Crystal record: Ga2Al5Sb7 (R3m)

The starting structure is that of AlSb (F-43m), with 2/7 of the Al replaced by Ga in one ordered arrangement.

We optimised the atoms and lattice with plane-wave r2SCAN in our DFT code, keeping the symmetry. For comparison we relaxed it with PBEsol (our DFT code) and the machine-learned potential PET-OMat-S.

Computing times, on virtual CPUs of a shared AMD EPYC server
Method | k-points | One run
r2SCAN (our DFT code) | 7×7×7 | 3.2 min on 2 CPUs
r2SCAN (VASP) | 7×7×7 | not given
PBEsol (our DFT code) | 7×7×7 | 3.1 min on 2 CPUs
r2SCAN+rVV10 (our DFT code) | 7×7×7 | 1.9 min on 2 CPUs
HSE06 (VASP) | 4×4×4 | not given
PET-OMat-S | n/a | under 1 s on 1 CPU
One run is the wall time to compute the 14-atom cell from scratch, at fixed geometry with those k-points, plus any analysis of its bands, orbitals and charges, which differs between methods.

The hardness isn't simulated, but is estimated as 0.151 times the shear modulus, by Teter's empirical rule. In tests on known covalent crystals, that was typically within 20% of the measured hardness, and at times 50% off. It leaves out the hardening of real samples by alloying, dopants and other defects.

Method | Formation energy (eV/atom) | Bulk modulus (GPa) | Vickers hardness estimate (GPa) | Shear modulus (GPa)
r2SCAN | −0.258 | n/a | n/a | n/a
PBEsol | −0.119 | 53 | 4.5 | 30
PET-OMat-S | −0.145 | 48 | 4.3 | 28

The hybrid DD-r2SCANH in our DFT code has no result, as it needs a permittivity, and no sound one was reached.

At 0 K, PBEsol finds no imaginary vibration at the zone centre.

The crystal is trigonal (R3m). Its primitive cell in POSCAR format:
Ga2Al5Sb7
1.0
-4.3602 0 0
-2.1801 -3.7761 0
0 -2.5174 24.907
Al Ga Sb
5 2 7
Direct
0 0 0
0.2856 0.4289 0.8567
0.5711 0.8578 0.7133
0.4288 0.1423 0.2865
0.7144 0.5712 0.1433
0.8569 0.2861 0.5708
0.1431 0.7138 0.4292
0.3214 0.3573 0.9641
0.6069 0.7862 0.8208
0.8926 0.2149 0.6776
0.1786 0.6428 0.5358
0.4646 0.0707 0.3939
0.7502 0.4995 0.2507
0.0358 0.9284 0.1074

Al has 4 Sb at 2.67 to 2.68 Å; Ga has 4 Sb at 2.65 to 2.67 Å.